Relaxed structures: BaGaBO3H2

The amount of Ge in BaGaBO3H2 was varied, by putting it in place of one B atom in cells of 48 and 32 atoms. In each cell the atoms and the lattice relaxed.

Ge substituting for B in BaGaBO3H2 (P63/m), 16.7% Ge, spin-polarized, relaxed in PBEsol (VASP):
{"group": "P3", "cell": {"a": 9.018, "c": 8.416}, "sites": [["B", "1b", "1/3", "2/3", 0.2453], ["B", "1c", "2/3", "1/3", 0.2489], ["B", "3d", 0.0011, 0.3334, 0.7478], ["Ba", "3d", 0.3372, 0.3358, 0.9991], ["Ba", "3d", 0.3488, 0.3484, 0.4984], ["Ga", "1a", 0, 0, 0.7563], ["Ga", "1b", "1/3", "2/3", 0.7504], ["Ga", "1c", "2/3", "1/3", 0.7491], ["Ga", "3d", 0.013, 0.3563, 0.2449], ["Ge", "1a", 0, 0, 0.3131], ["H", "1a", 0, 0, 0.5467], ["H", "1a", 0, 0, 0.9496], ["H", "1b", "1/3", "2/3", 0.5566], ["H", "1b", "1/3", "2/3", 0.9428], ["H", "1c", "2/3", "1/3", 0.5542], ["H", "1c", "2/3", "1/3", 0.943], ["H", "3d", 0.0565, 0.3516, 0.0618], ["H", "3d", 0.0624, 0.3523, 0.4273], ["O", "3d", 0.0737, 0.5102, 0.7491], ["O", "3d", 0.1052, 0.2607, 0.7465], ["O", "3d", 0.1646, 0.6271, 0.2457], ["O", "3d", 0.2172, 0.1298, 0.2448], ["O", "3d", 0.4079, 0.1767, 0.7469], ["O", "3d", 0.5782, 0.158, 0.2491]]}

Ge substituting for B in BaGaBO3H2 (P63/m), 25% Ge, spin-polarized, relaxed in PBEsol (VASP):
32
Lattice="5.1339 0 0 -2.5669 4.4461 0 0 0 17.3152" pbc="T T T"
H -0.013 2.969 0.503
Ge 2.554 1.487 1.58
O 3.527 0.164 2.257
O 0.922 1.305 2.257
Ga -0.013 2.969 2.312
O 3.212 2.991 2.257
H -0.013 2.969 3.992
Ba 5.121 0.005 4.45
H 2.554 1.487 4.944
Ga 2.554 1.487 6.58
O -0.569 1.697 6.6
B -0.013 2.969 6.591
O 1.367 3.124 6.6
O -0.837 4.086 6.6
H 2.554 1.487 8.229
Ba 5.121 0.005 8.683
H -0.013 2.969 9.196
O 3.379 0.37 10.844
O 1.174 1.331 10.844
B 2.554 1.487 10.839
O 3.108 2.76 10.844
Ga -0.013 2.969 10.829
H -0.013 2.969 12.477
Ba 5.121 0.005 12.927
H 2.554 1.487 13.39
Ga 2.554 1.487 15.023
O -0.578 1.699 15.099
B -0.013 2.969 15.107
O 1.369 3.114 15.099
O -0.83 4.093 15.099
H 2.554 1.487 16.766
Ba 5.121 0.005 17.229
